Relaxed structures: Pd7PbP2

Biaxial strain was applied to Pd7PbP2 in the (001) plane. Positive strain is tensile. Indices refer to the conventional cell of the ordered crystal (I4/mmm). The atoms and the rest of the lattice relaxed, so that the only stress is the imposed one.

Pd7PbP2 (I4/mmm), -2.4% biaxial strain in the (001) plane, relaxed in r2SCAN (VASP):
{"group": "I4/mmm", "cell": {"a": 3.904, "c": 20.49}, "sites": [["P", "4e", 0, 0, 0.1756], ["Pb", "2b", 0, 0, 0.5], ["Pd", "2a", 0, 0, 0], ["Pd", "4d", 0, 0.5, 0.25], ["Pd", "8g", 0, 0.5, 0.1097]]}

Pd7PbP2 (I4/mmm), -2.4% biaxial strain in the (001) plane, relaxed in PBEsol (VASP):
{"group": "I4/mmm", "cell": {"a": 3.873, "c": 20.297}, "sites": [["P", "4e", 0, 0, 0.1757], ["Pb", "2b", 0, 0, 0.5], ["Pd", "2a", 0, 0, 0], ["Pd", "4d", 0, 0.5, 0.25], ["Pd", "8g", 0, 0.5, 0.1092]]}

Pd7PbP2 (I4/mmm), -1.2% biaxial strain in the (001) plane, relaxed in r2SCAN (VASP):
{"group": "I4/mmm", "cell": {"a": 3.952, "c": 20.17}, "sites": [["P", "4e", 0, 0, 0.1756], ["Pb", "2b", 0, 0, 0.5], ["Pd", "2a", 0, 0, 0], ["Pd", "4d", 0, 0.5, 0.25], ["Pd", "8g", 0, 0.5, 0.1098]]}

Pd7PbP2 (I4/mmm), -1.2% biaxial strain in the (001) plane, relaxed in PBEsol (VASP):
{"group": "I4/mmm", "cell": {"a": 3.92, "c": 19.973}, "sites": [["P", "4e", 0, 0, 0.1757], ["Pb", "2b", 0, 0, 0.5], ["Pd", "2a", 0, 0, 0], ["Pd", "4d", 0, 0.5, 0.25], ["Pd", "8g", 0, 0.5, 0.1093]]}

Pd7PbP2 (I4/mmm), +1.2% biaxial strain in the (001) plane, relaxed in r2SCAN (VASP):
{"group": "I4/mmm", "cell": {"a": 4.048, "c": 19.711}, "sites": [["P", "4e", 0, 0, 0.1748], ["Pb", "2b", 0, 0, 0.5], ["Pd", "2a", 0, 0, 0], ["Pd", "4d", 0, 0.5, 0.25], ["Pd", "8g", 0, 0.5, 0.109]]}

Pd7PbP2 (I4/mmm), +1.2% biaxial strain in the (001) plane, relaxed in PBEsol (VASP):
{"group": "I4/mmm", "cell": {"a": 4.015, "c": 19.514}, "sites": [["P", "4e", 0, 0, 0.175], ["Pb", "2b", 0, 0, 0.5], ["Pd", "2a", 0, 0, 0], ["Pd", "4d", 0, 0.5, 0.25], ["Pd", "8g", 0, 0.5, 0.1086]]}

Pd7PbP2 (I4/mmm), +2.4% biaxial strain in the (001) plane, relaxed in r2SCAN (VASP):
{"group": "I4/mmm", "cell": {"a": 4.096, "c": 19.492}, "sites": [["P", "4e", 0, 0, 0.1742], ["Pb", "2b", 0, 0, 0.5], ["Pd", "2a", 0, 0, 0], ["Pd", "4d", 0, 0.5, 0.25], ["Pd", "8g", 0, 0.5, 0.1084]]}

Pd7PbP2 (I4/mmm), +2.4% biaxial strain in the (001) plane, relaxed in PBEsol (VASP):
{"group": "I4/mmm", "cell": {"a": 4.063, "c": 19.295}, "sites": [["P", "4e", 0, 0, 0.1745], ["Pb", "2b", 0, 0, 0.5], ["Pd", "2a", 0, 0, 0], ["Pd", "4d", 0, 0.5, 0.25], ["Pd", "8g", 0, 0.5, 0.1081]]}

Pd7PbP2 (I4/mmm), +2.4% biaxial strain in the (001) plane, other dimensions held, relaxed in r2SCAN (VASP):
{"group": "I4/mmm", "cell": {"a": 4.096, "c": 19.926}, "sites": [["P", "4e", 0, 0, 0.1745], ["Pb", "2b", 0, 0, 0.5], ["Pd", "2a", 0, 0, 0], ["Pd", "4d", 0, 0.5, 0.25], ["Pd", "8g", 0, 0.5, 0.1096]]}

Pd7PbP2 (I4/mmm), +2.4% biaxial strain in the (001) plane, other dimensions held, relaxed in PBEsol (VASP):
{"group": "I4/mmm", "cell": {"a": 4.063, "c": 19.729}, "sites": [["P", "4e", 0, 0, 0.1749], ["Pb", "2b", 0, 0, 0.5], ["Pd", "2a", 0, 0, 0], ["Pd", "4d", 0, 0.5, 0.25], ["Pd", "8g", 0, 0.5, 0.1092]]}
